Computed properties of MnCoTe2 (Pmma)

The starting structure is that of MnTe (P6_3/mmc), with 1/2 of the Mn replaced by Co in one ordered arrangement.

Method
Structure relaxed by PBEsol in the program VASP. Relaxed separately: the machine-learned potential SevenNet-l3i5.

Computing times, on virtual CPUs of a shared server
Method | k-points | One run
PBEsol (VASP) | 7×10×6 | 4.5 min on 8 CPUs
SevenNet-l3i5 | n/a | under 1 s on 1 CPU
One run is the wall time to compute the 8-atom cell from scratch, at fixed geometry with those k-points, plus any analysis of its bands, orbitals and charges, which differs between methods.

The density of states is a broadened average over interpolated bands, and can be 20% or more from the value at the Fermi level itself. The formation energy's elemental references include antiferromagnetic fcc Mn. Bulk MnCoTe2 was computed with parallel spins. At its relaxed geometry under PBEsol, one antiparallel start ends about 40 meV per magnetic atom higher, and no other order was tried.

Structure
The crystal is orthorhombic (Pmma). Its primitive cell in POSCAR format:
MnCoTe2
1.0
5.2843 0 0
0 3.8855 0
0 0 6.9235
Mn Co Te
2 2 4
Direct
0 0.5 0.5
0.5 0.5 0.5
0 0 0
0.5 0 0
0.75 0 0.318
0.25 0.5 0.1609
0.75 0.5 0.8391
0.25 0 0.682

Properties
Property | PBEsol | SevenNet-l3i5
Formation energy (eV/atom) | −0.062 | −0.025
Spin moment per atom (μB) | 0.61 | n/a
Volume per atom (Å³) | 17.77 | 17.46
Bulk modulus (GPa) | n/a | 130
Density of states at E_F (states/eV per atom) | 0.86 | n/a

It has no band gap in PBEsol, and the states at the Fermi level are mainly Mn d and Co d.

Stability
At 0 K, SevenNet-l3i5 finds it unstable, with imaginary vibration at the zone centre (down to 82i cm⁻¹).